Relaxed structures: Ga15Al9Se12PS11

A second P atom was put on S sites at different distances from the first, in P-doped Ga5Al3Se4S4. All runs used one cell of 48 atoms, in which the atoms and the lattice relaxed.

Ga15Al9Se12PS11 (P31m), spin-polarized, relaxed in r2SCAN+D3(BJ):
{"group": "P31m", "cell": {"a": 6.374, "c": 31.412}, "sites": [["Al", "3c", 0, 0.3291, 0.9573], ["Al", "3c", 0, 0.3333, 0.5387], ["Al", "3c", 0, 0.6667, 0.2856], ["Ga", "1a", 0, 0, 0.7201], ["Ga", "1a", 0, 0, 0.7976], ["Ga", "2b", "1/3", "2/3", 0.7198], ["Ga", "2b", "1/3", "2/3", 0.7972], ["Ga", "3c", 0, 0.3333, 0.4595], ["Ga", "3c", 0, 0.3341, 0.0372], ["Ga", "3c", 0, 0.6667, 0.2063], ["P", "1a", 0, 0, 0.9266], ["S", "2b", "1/3", "2/3", 0.9299], ["S", "3c", 0, 0.3334, 0.1735], ["S", "3c", 0, 0.3339, 0.8295], ["S", "3c", 0, "2/3", 0.4264], ["Se", "1a", 0, 0, 0.0747], ["Se", "2b", "1/3", "2/3", 0.0752], ["Se", "3c", 0, 0.333, 0.6819], ["Se", "3c", 0, 0.3333, 0.3224], ["Se", "3c", 0, 0.6667, 0.5756]]}

Ga15Al9Se12PS11 (P31m), spin-polarized, relaxed in rVV10:
{"group": "P31m", "cell": {"a": 6.498, "c": 31.4}, "sites": [["Al", "3c", 0, 0.3276, 0.9569], ["Al", "3c", 0, 0.3333, 0.5392], ["Al", "3c", 0, 0.6667, 0.2863], ["Ga", "1a", 0, 0, 0.719], ["Ga", "1a", 0, 0, 0.798], ["Ga", "2b", "1/3", "2/3", 0.7186], ["Ga", "2b", "1/3", "2/3", 0.7975], ["Ga", "3c", 0, 0.3333, 0.4589], ["Ga", "3c", 0, 0.3342, 0.0378], ["Ga", "3c", 0, 0.6667, 0.206], ["P", "1a", 0, 0, 0.9258], ["S", "2b", "1/3", "2/3", 0.9298], ["S", "3c", 0, 0.3334, 0.1725], ["S", "3c", 0, 0.334, 0.8305], ["S", "3c", 0, "2/3", 0.4252], ["Se", "1a", 0, 0, 0.0765], ["Se", "2b", "1/3", "2/3", 0.0771], ["Se", "3c", 0, 0.3329, 0.6797], ["Se", "3c", 0, 0.3333, 0.3236], ["Se", "3c", 0, 0.6667, 0.5765]]}

Ga15Al9Se12P2S10 (Cm), close pair, relaxed in r2SCAN+D3(BJ):
{"group": "Cm", "cell": {"a": 6.381, "b": 11.064, "c": 31.235, "beta": 92.76}, "sites": [["Al", "2a", 0.0209, 0, 0.7141], ["Al", "2a", 0.1297, 0.5, 0.4589], ["Al", "2a", 0.2515, 0.5, 0.0454], ["Al", "4b", 0.021, 0.3335, 0.7141], ["Al", "4b", 0.1297, 0.1667, 0.4591], ["Al", "4b", 0.2671, 0.1611, 0.049], ["Ga", "2a", 0.0397, 0, 0.7939], ["Ga", "2a", 0.1484, 0.5, 0.5388], ["Ga", "2a", 0.2319, 0.5, 0.9664], ["Ga", "2a", 0.2476, 0, 0.2011], ["Ga", "2a", 0.2624, 0, 0.2784], ["Ga", "4b", 0.0397, 0.3335, 0.7939], ["Ga", "4b", 0.1484, 0.1667, 0.5389], ["Ga", "4b", 0.2299, 0.339, 0.1974], ["Ga", "4b", 0.2469, 0.3396, 0.2759], ["Ga", "4b", 0.2527, 0.1586, 0.9686], ["P", "2a", 0.048, 0.5, 0.1602], ["P", "2a", 0.45, 0, 0.0869], ["S", "2a", 0.2145, 0.5, 0.8271], ["S", "2a", 0.4895, 0.5, 0.572], ["S", "4b", 0.0672, 0.1648, 0.1717], ["S", "4b", 0.2138, 0.1669, 0.827], ["S", "4b", 0.4303, 0.3346, 0.0727], ["S", "4b", 0.4897, 0.1666, 0.572], ["Se", "2a", 0.0985, 0.5, 0.3183], ["Se", "2a", 0.1789, 0.5, 0.677], ["Se", "2a", 0.3993, 0, 0.9255], ["Se", "2a", 0.4549, 0.5, 0.422], ["Se", "4b", 0.0928, 0.1686, 0.3129], ["Se", "4b", 0.1788, 0.1667, 0.6771], ["Se", "4b", 0.4051, 0.3315, 0.9322], ["Se", "4b", 0.4542, 0.1668, 0.422]]}

Ga15Al9Se12P2S10 (Cm), close pair, relaxed in rVV10:
{"group": "Cm", "cell": {"a": 6.508, "b": 11.283, "c": 31.263, "beta": 92.78}, "sites": [["Al", "2a", 0.0206, 0, 0.7133], ["Al", "2a", 0.13, 0.5, 0.459], ["Al", "2a", 0.2528, 0.5, 0.0445], ["Al", "4b", 0.0207, 0.3335, 0.7133], ["Al", "4b", 0.1299, 0.1667, 0.4592], ["Al", "4b", 0.2653, 0.1621, 0.0479], ["Ga", "2a", 0.0393, 0, 0.794], ["Ga", "2a", 0.1485, 0.5, 0.5398], ["Ga", "2a", 0.2333, 0.5, 0.9644], ["Ga", "2a", 0.2484, 0, 0.2017], ["Ga", "2a", 0.2624, 0, 0.2805], ["Ga", "4b", 0.0393, 0.3335, 0.794], ["Ga", "4b", 0.1484, 0.1667, 0.5398], ["Ga", "4b", 0.2307, 0.3389, 0.198], ["Ga", "4b", 0.2491, 0.3388, 0.2781], ["Ga", "4b", 0.2503, 0.1598, 0.9665], ["P", "2a", 0.0489, 0.5, 0.1605], ["P", "2a", 0.4484, 0, 0.0848], ["S", "2a", 0.2143, 0.5, 0.8279], ["S", "2a", 0.4896, 0.5, 0.5736], ["S", "4b", 0.068, 0.1648, 0.1717], ["S", "4b", 0.2135, 0.1669, 0.8277], ["S", "4b", 0.4296, 0.3346, 0.072], ["S", "4b", 0.4898, 0.1666, 0.5736], ["Se", "2a", 0.0997, 0.5, 0.3211], ["Se", "2a", 0.1786, 0.5, 0.6758], ["Se", "2a", 0.3985, 0, 0.9232], ["Se", "2a", 0.4552, 0.5, 0.4216], ["Se", "4b", 0.0945, 0.1685, 0.3164], ["Se", "4b", 0.1785, 0.1667, 0.6759], ["Se", "4b", 0.4038, 0.3315, 0.9287], ["Se", "4b", 0.4544, 0.1668, 0.4216]]}

Ga15Al9Se12P2S10 (Cm), far pair, relaxed in r2SCAN+D3(BJ):
{"group": "Cm", "cell": {"a": 6.387, "b": 11.063, "c": 31.213, "beta": 90.08}, "sites": [["Al", "2a", 0.0043, 0, 0.0409], ["Al", "2a", 0.1656, 0.5, 0.7164], ["Al", "2a", 0.4999, 0.5, 0.4622], ["Al", "4b", 0.1689, 0.1677, 0.7164], ["Al", "4b", 0.4959, 0.1637, 0.0398], ["Al", "4b", 0.4999, "1/6", 0.4622], ["Ga", "2a", 0.0003, 0, 0.542], ["Ga", "2a", 0.1705, 0.5, 0.7966], ["Ga", "2a", 0.3328, 0, 0.2021], ["Ga", "2a", 0.3331, 0, 0.2802], ["Ga", "2a", 0.4969, 0.5, 0.9606], ["Ga", "4b", 0.0003, "1/3", 0.542], ["Ga", "4b", 0.1684, 0.1661, 0.7966], ["Ga", "4b", 0.3327, 0.3333, 0.2026], ["Ga", "4b", 0.3332, 0.3334, 0.2805], ["Ga", "4b", 0.4989, 0.1672, 0.9588], ["P", "2a", 0.0026, 0, 0.8276], ["P", "2a", 0.3338, 0, 0.0714], ["S", "2a", 0.1672, 0.5, 0.5751], ["S", "2a", 0.4983, 0.5, 0.1701], ["S", "4b", 0.0026, 0.3334, 0.8271], ["S", "4b", 0.1672, 0.1667, 0.5751], ["S", "4b", 0.3317, 0.3327, 0.0672], ["S", "4b", 0.4996, 0.1671, 0.1702], ["Se", "2a", 0.0006, 0, 0.3185], ["Se", "2a", 0.0009, 0, 0.6803], ["Se", "2a", 0.1663, 0.5, 0.4253], ["Se", "2a", 0.3265, 0, 0.9215], ["Se", "4b", 0.0009, 0.3333, 0.679], ["Se", "4b", 0.1663, 0.1667, 0.4253], ["Se", "4b", 0.3339, 0.3358, 0.9208], ["Se", "4b", 0.4998, 0.1664, 0.3185]]}

Ga15Al9Se12P2S10 (Cm), far pair, relaxed in rVV10:
{"group": "Cm", "cell": {"a": 6.509, "b": 11.275, "c": 31.272, "beta": 90.06}, "sites": [["Al", "2a", 0.0061, 0, 0.0422], ["Al", "2a", 0.1657, 0.5, 0.7152], ["Al", "2a", 0.4997, 0.5, 0.4616], ["Al", "4b", 0.1681, 0.1675, 0.7152], ["Al", "4b", 0.4961, 0.1632, 0.041], ["Al", "4b", 0.4997, "1/6", 0.4616], ["Ga", "2a", 0, 0, 0.5422], ["Ga", "2a", 0.1722, 0.5, 0.7962], ["Ga", "2a", 0.333, 0, 0.2017], ["Ga", "2a", 0.3333, 0, 0.2811], ["Ga", "2a", 0.4973, 0.5, 0.9611], ["Ga", "4b", 0, 0.3333, 0.5422], ["Ga", "4b", 0.1664, 0.1648, 0.7963], ["Ga", "4b", 0.333, 0.3333, 0.2023], ["Ga", "4b", 0.3333, 0.3334, 0.2816], ["Ga", "4b", 0.4995, 0.1673, 0.959], ["P", "2a", 0.0019, 0, 0.8287], ["P", "2a", 0.3345, 0, 0.0728], ["S", "2a", 0.1669, 0.5, 0.576], ["S", "2a", 0.4985, 0.5, 0.1692], ["S", "4b", 0.0019, 0.3334, 0.827], ["S", "4b", 0.1669, 0.1667, 0.576], ["S", "4b", 0.3323, 0.3327, 0.0681], ["S", "4b", 0.4999, 0.1671, 0.1693], ["Se", "2a", 0.0005, 0, 0.6783], ["Se", "2a", 0.0008, 0, 0.3205], ["Se", "2a", 0.1662, 0.5, 0.4242], ["Se", "2a", 0.3266, 0, 0.9207], ["Se", "4b", 0.0005, 0.3333, 0.6774], ["Se", "4b", 0.1662, 0.1667, 0.4242], ["Se", "4b", 0.3347, 0.3361, 0.9199], ["Se", "4b", 0.4998, 0.1664, 0.3205]]}
